Relaxed structures: Sc6S5

In Sc6S5, a fraction x of the S atoms was replaced by Te. Every composition used one cell of 11 atoms with 5 of these sites, and the atoms and the lattice relaxed.

Sc6S5 (C2/m), relaxed in PBEsol (our DFT code):
{"group": "C2/m", "cell": {"a": 6.244, "b": 10.784, "c": 6.253, "beta": 109.39}, "sites": [["S", "2a", 0, 0, 0], ["S", "4g", 0, 0.334, 0], ["S", "4h", 0, 0.1663, 0.5], ["Sc", "4i", 0.243, 0, 0.7569], ["Sc", "8j", 0.2456, 0.1709, 0.2473]]}

Sc6S5 (C2/m), relaxed in SCAN+rVV10 (VASP):
{"group": "C2/m", "cell": {"a": 6.301, "b": 10.885, "c": 6.313, "beta": 109.44}, "sites": [["S", "2a", 0, 0, 0], ["S", "4g", 0, 0.3333, 0], ["S", "4h", 0, 0.1663, 0.5], ["Sc", "4i", 0.2436, 0, 0.7541], ["Sc", "8j", 0.2473, 0.1695, 0.2501]]}

Sc6S5 (C2/m), relaxed in r2SCAN+SOC (our DFT code):
{"group": "C2/m", "cell": {"a": 6.313, "b": 10.911, "c": 6.322, "beta": 109.46}, "sites": [["S", "2a", 0, 0, 0], ["S", "4g", 0, 0.3334, 0], ["S", "4h", 0, 0.1663, 0.5], ["Sc", "4i", 0.2445, 0, 0.7555], ["Sc", "8j", 0.2471, 0.1698, 0.2484]]}

Sc6S5 (C2/m), relaxed in HSE06 (our DFT code):
{"group": "C2/m", "cell": {"a": 6.285, "b": 10.867, "c": 6.294, "beta": 109.5}, "sites": [["S", "2a", 0, 0, 0], ["S", "4g", 0, 0.3332, 0], ["S", "4h", 0, 0.1661, 0.5], ["Sc", "4i", 0.2449, 0, 0.7562], ["Sc", "8j", 0.2473, 0.1699, 0.2479]]}

Sc6S5 (C2/m), relaxed in HSEsol+SOC (our DFT code):
{"group": "C2/m", "cell": {"a": 6.231, "b": 10.773, "c": 6.241, "beta": 109.46}, "sites": [["S", "2a", 0, 0, 0], ["S", "4g", 0, 0.3335, 0], ["S", "4h", 0, 0.1661, 0.5], ["Sc", "4i", 0.2442, 0, 0.7566], ["Sc", "8j", 0.2467, 0.1703, 0.2476]]}

Sc6S5 (C2/m), relaxed in optB88-vdW (CP2K):
{"group": "C2/m", "cell": {"a": 6.304, "b": 10.897, "c": 6.31, "beta": 109.46}, "sites": [["S", "2a", 0, 0, 0], ["S", "4g", 0, 0.333, 0], ["S", "4h", 0, 0.166, 0.5], ["Sc", "4i", 0.2458, 0, 0.7552], ["Sc", "8j", 0.2479, 0.1693, 0.2494]]}

Sc6TeS4 (C2/m), relaxed in PBEsol (our DFT code):
{"group": "C2/m", "cell": {"a": 6.246, "b": 11.391, "c": 6.293, "beta": 108.81}, "sites": [["S", "4g", 0, 0.3374, 0], ["S", "4h", 0, 0.1559, 0.5], ["Sc", "4i", 0.2159, 0.5, 0.2803], ["Sc", "8j", 0.2462, 0.312, 0.7415], ["Te", "2a", 0, 0, 0]]}

Sc6TeS4 (C2/m), relaxed in r2SCAN+SOC (our DFT code):
{"group": "C2/m", "cell": {"a": 6.311, "b": 11.548, "c": 6.358, "beta": 108.79}, "sites": [["S", "4g", 0, 0.3366, 0], ["S", "4h", 0, 0.1554, 0.5], ["Sc", "4i", 0.2094, 0.5, 0.2867], ["Sc", "8j", 0.2435, 0.3133, 0.7388], ["Te", "2a", 0, 0, 0]]}

Sc6Te3S2 (C2), relaxed in PBEsol (our DFT code):
{"group": "C2", "cell": {"a": 6.697, "b": 11.46, "c": 6.884, "beta": 109.63}, "sites": [["S", "2a", 0, 0.0023, 0], ["S", "2a", 0, 0.6669, 0], ["Sc", "4c", 0.2093, 0.8332, 0.2111], ["Sc", "4c", 0.2348, 0.6472, 0.77], ["Sc", "4c", 0.2435, 0.0137, 0.7915], ["Te", "2a", 0, 0.3264, 0], ["Te", "2b", 0, 0.1786, 0.5], ["Te", "2b", 0, 0.8375, 0.5]]}

Sc6Te3S2 (C2), relaxed in SCAN+rVV10 (VASP):
{"group": "C2", "cell": {"a": 6.74, "b": 11.632, "c": 6.92, "beta": 110.02}, "sites": [["S", "2a", 0, 0.0026, 0], ["S", "2a", 0, 0.6713, 0], ["Sc", "4c", 0.2154, 0.8367, 0.2147], ["Sc", "4c", 0.2295, 0.6443, 0.7649], ["Sc", "4c", 0.2477, 0.5134, 0.2067], ["Te", "2a", 0, 0.3225, 0], ["Te", "2b", 0, 0.1759, 0.5], ["Te", "2b", 0, 0.8391, 0.5]]}

Sc6Te3S2 (C2), relaxed in r2SCAN+SOC (our DFT code):
{"group": "C2", "cell": {"a": 6.774, "b": 11.642, "c": 6.954, "beta": 109.79}, "sites": [["S", "2a", 0, 0.002, 0], ["S", "2a", 0, 0.6691, 0], ["Sc", "4c", 0.2117, 0.8348, 0.2127], ["Sc", "4c", 0.2341, 0.6462, 0.77], ["Sc", "4c", 0.2479, 0.0137, 0.7934], ["Te", "2a", 0, 0.3254, 0], ["Te", "2b", 0, 0.1762, 0.5], ["Te", "2b", 0, 0.8378, 0.5]]}

Sc6Te3S2 (C2), relaxed in HSE06 (our DFT code):
{"group": "C2", "cell": {"a": 6.738, "b": 11.584, "c": 6.933, "beta": 109.83}, "sites": [["S", "2a", 0, 0.0024, 0], ["S", "2a", 0, 0.6689, 0], ["Sc", "4c", 0.2098, 0.8354, 0.2117], ["Sc", "4c", 0.2339, 0.6448, 0.771], ["Sc", "4c", 0.2452, 0.0141, 0.7933], ["Te", "2a", 0, 0.3249, 0], ["Te", "2b", 0, 0.1778, 0.5], ["Te", "2b", 0, 0.8372, 0.5]]}

Sc6Te3S2 (C2), relaxed in HSEsol+SOC (our DFT code):
{"group": "C2", "cell": {"a": 6.678, "b": 11.465, "c": 6.875, "beta": 109.77}, "sites": [["S", "2a", 0, 0.0024, 0], ["S", "2a", 0, 0.6682, 0], ["Sc", "4c", 0.2094, 0.8348, 0.2116], ["Sc", "4c", 0.2345, 0.6455, 0.7712], ["Sc", "4c", 0.2439, 0.0141, 0.7924], ["Te", "2a", 0, 0.3255, 0], ["Te", "2b", 0, 0.1784, 0.5], ["Te", "2b", 0, 0.8369, 0.5]]}

Sc6Te3S2 (C2), relaxed in optB88-vdW (CP2K):
{"group": "C2", "cell": {"a": 6.787, "b": 11.63, "c": 6.981, "beta": 109.75}, "sites": [["S", "2a", 0, 0.0025, 0], ["S", "2a", 0, 0.6696, 0], ["Sc", "4c", 0.2111, 0.8356, 0.2123], ["Sc", "4c", 0.2305, 0.6443, 0.7679], ["Sc", "4c", 0.2484, 0.0142, 0.7943], ["Te", "2a", 0, 0.3242, 0], ["Te", "2b", 0, 0.1768, 0.5], ["Te", "2b", 0, 0.8387, 0.5]]}

Sc6Te4S (C2/m), relaxed in PBEsol (our DFT code):
{"group": "C2/m", "cell": {"a": 6.974, "b": 11.876, "c": 6.862, "beta": 111.14}, "sites": [["S", "2a", 0, 0, 0], ["Sc", "4i", 0.203, 0, 0.7728], ["Sc", "8j", 0.2277, 0.1424, 0.2307], ["Te", "4g", 0, 0.3325, 0], ["Te", "4h", 0, 0.1827, 0.5]]}

Sc6Te4S (C2/m), relaxed in r2SCAN+SOC (our DFT code):
{"group": "C2/m", "cell": {"a": 7.076, "b": 11.991, "c": 6.971, "beta": 110.91}, "sites": [["S", "2a", 0, 0, 0], ["Sc", "4i", 0.202, 0, 0.7749], ["Sc", "8j", 0.2262, 0.1418, 0.2298], ["Te", "4g", 0, 0.3331, 0], ["Te", "4h", 0, 0.1815, 0.5]]}

Sc6Te5 (C2/m), unstable to distortion according to a learned potential, relaxed in PBEsol (our DFT code):
{"group": "C2/m", "cell": {"a": 6.942, "b": 12.028, "c": 6.956, "beta": 110.33}, "sites": [["Sc", "4i", 0.222, 0.5, 0.2328], ["Sc", "8j", 0.2123, 0.3532, 0.7158], ["Te", "2a", 0, 0, 0], ["Te", "4g", 0, 0.3126, 0], ["Te", "4h", 0, 0.16, 0.5]]}

Sc6Te5 (C2/m), unstable to distortion according to a learned potential, relaxed in r2SCAN+SOC (our DFT code):
{"group": "C2/m", "cell": {"a": 7.03, "b": 12.199, "c": 7.065, "beta": 110.15}, "sites": [["Sc", "4i", 0.2254, 0.5, 0.2407], ["Sc", "8j", 0.2096, 0.3573, 0.7138], ["Te", "2a", 0, 0, 0], ["Te", "4g", 0, 0.3166, 0], ["Te", "4h", 0, 0.163, 0.5]]}

Sc6Te5 (C2/m), unstable to distortion according to a learned potential, relaxed in HSE06 (our DFT code):
{"group": "C2/m", "cell": {"a": 6.989, "b": 12.134, "c": 7.028, "beta": 110.04}, "sites": [["Sc", "4i", 0.2239, 0.5, 0.2381], ["Sc", "8j", 0.2059, 0.3602, 0.7101], ["Te", "2a", 0, 0, 0], ["Te", "4g", 0, 0.3141, 0], ["Te", "4h", 0, 0.1632, 0.5]]}

Sc6Te5 (C2/m), unstable to distortion according to a learned potential, relaxed in HSEsol+SOC (our DFT code):
{"group": "C2/m", "cell": {"a": 6.92, "b": 12.013, "c": 6.96, "beta": 110.14}, "sites": [["Sc", "4i", 0.224, 0.5, 0.2359], ["Sc", "8j", 0.207, 0.3589, 0.7108], ["Te", "2a", 0, 0, 0], ["Te", "4g", 0, 0.3129, 0], ["Te", "4h", 0, 0.1625, 0.5]]}
